Computed properties of Fe2PbO4 (Fd-3m)

This crystal was built from Ni2GeO4 (Fd-3m) by replacing Ge by Pb, then replacing Ni by Fe.

The geometry is from r2SCAN (our DFT code, 500 eV cutoff) under symmetry constraints. Single-point runs followed with PBEsol+SOC (VASP). Values from PBEsol (our DFT code) follow a separate relaxation.

Computing times, on virtual CPUs of a shared AMD EPYC server
Method | k-points | One run
r2SCAN (our DFT code) | 6×6×6 | 74 s on 1 CPU
PBEsol (our DFT code) | 6×6×6 | 45 s on 1 CPU
PBEsol+SOC (VASP) | 6×6×6 | not given
MS2 (VASP) | 6×6×6 | not given
v2-sregTM (VASP) | 6×6×6 | not given
HSE06 (our DFT code) | 6×6×6 | 67 s on 16 CPUs
PBEsol+DMFT (w2dynamics) | 8×8×8 | not given
One run is the wall time to compute the 14-atom cell from scratch, at fixed geometry with those k-points, plus any analysis of its bands, orbitals and charges, which differs between methods. DMFT's k-points and times are for primitive cells, which can have fewer atoms, and one run covers its bands and all the iterations of its loop.

r2SCAN tends to overstate a metal's moments. r2SCAN often misses the gap of magnetic compounds like this one. Bulk Fe2PbO4 was computed with parallel spins. At its relaxed geometry under PBEsol, the lower of two antiparallel starts ends about 80 meV per magnetic atom lower, so the moment, gap and stability given are not the ground state's.

The crystal is cubic (Fd-3m). Its primitive cell in fractional coordinates:
a, b, c = 6.364, 6.364, 6.364 Å; α, β, γ = 60°, 60°, 60°
O 0.8534 0.8534 0.8534
O 0.3966 0.3966 0.3966
O 0.8103 0.3966 0.3966
O 0.4397 0.8534 0.8534
O 0.8534 0.8534 0.4397
O 0.3966 0.3966 0.8103
O 0.3966 0.8103 0.3966
O 0.8534 0.4397 0.8534
Fe 0.625 0.625 0.625
Fe 0.125 0.625 0.625
Fe 0.625 0.625 0.125
Fe 0.625 0.125 0.625
Pb 0 0 0
Pb 0.25 0.25 0.25

Method | Formation energy (eV/atom) | Spin moment per atom (μB) | Volume per atom (Å³) | Bulk modulus (GPa)
r2SCAN | −1.371 | 1.41 | 13.02 | n/a
PBEsol | −1.048 | 1.25 | 12.59 | 134
PBEsol+SOC | n/a | 1.27 | n/a | n/a

It has no band gap in r2SCAN, and the states at the Fermi level are mainly Fe d and O p. MS2 in the program VASP disagrees on the spin moment per atom, giving 0.29 μB. PBEsol+U in the program VASP disagrees on the band gap, giving 0.39 eV. Dynamical mean-field theory (PBEsol+DMFT in w2dynamics; U = 7.2 eV and J = 0.82 eV on Fe d; a static U of 8 eV on O p) describes the paramagnet at 600 K. Such results depend on U and J, and a gap is typically 0.6 eV off. The paramagnet is an insulator, whose states are 2% Fe d just below the gap and 40% just above. It has a gap of about 3.5 eV and unscreened d moments of up to 4.8 μB.

At 0 K, r2SCAN finds no imaginary vibration at the zone centre.